Crystal record: Sn6GeSi3 (R3m)

The starting structure is that of Sn (Fd-3m), with 3/10 of the Sn replaced by Si and 1/10 of the Sn replaced by Ge in one ordered arrangement.

How was it computed?
Structure relaxed by r2SCAN in the program VASP. Relaxed separately: the machine-learned potential PET-OMAD-S.

Computing times, on virtual CPUs of a shared Intel Xeon server
Method | k-points | One run
r2SCAN (VASP) | 9×9×9 | 4.4 min on 8 CPUs
MS0 (VASP) | 9×9×9 | 7 min on 6 CPUs
TPSS (VASP) | 9×9×9 | 15 min on 1 CPU
HSE06 (VASP) | 8×8×8 | 3.4 h on 16 CPUs
PET-OMAD-S | n/a | under 1 s on 1 CPU
One run is the wall time to compute the 10-atom cell from scratch, at fixed geometry with those k-points, plus any analysis of its bands, orbitals and charges, which differs between methods. HSE06 (VASP) takes its exact exchange from every second k-point along each axis.

The density of states is a broadened average over interpolated bands, and can be 20% or more from the value at the Fermi level itself. A review of the runs doubts the density of states from r2SCAN (VASP), MS0 (VASP) and TPSS (VASP), as the k-mesh, or the interpolation on it, may be too coarse.

What does the calculation predict?
Property | Method and value
Formation energy (eV/atom) | r2SCAN gives 0.159, PET-OMAD-S gives 0.133
Volume per atom (Å³) | r2SCAN gives 29.10, PET-OMAD-S gives 28.62
Bulk modulus (GPa) | PET-OMAD-S gives 51
Density of states at E_F (states/eV per atom) | r2SCAN gives 0.09

It has no band gap in r2SCAN. It has none in HSE06 either.

What is known of its stability?
At 0 K, PET-OMAD-S finds a vibration that is very soft or unstable. In r2SCAN it is unstable against its elements.

Where are the atoms?
data_Sn6GeSi3
_symmetry_space_group_name_H-M 'R3m'
_symmetry_Int_Tables_number 160
_cell_length_a 4.339
_cell_length_b 4.339
_cell_length_c 53.548
_cell_angle_alpha 90
_cell_angle_beta 90
_cell_angle_gamma 120
loop_
_atom_site_label
_atom_site_fract_x
_atom_site_fract_y
_atom_site_fract_z
Si1 0 0 0.298
Si2 0 0 0.9529
Si3 0 0 0.5551
Ge1 0 0 0.3429
Sn1 0 0 0.904
Sn2 0 0 0.5067
Sn3 0 0 0.1523
Sn4 0 0 0.0999
Sn5 0 0 0.7455
Sn6 0 0 0.6927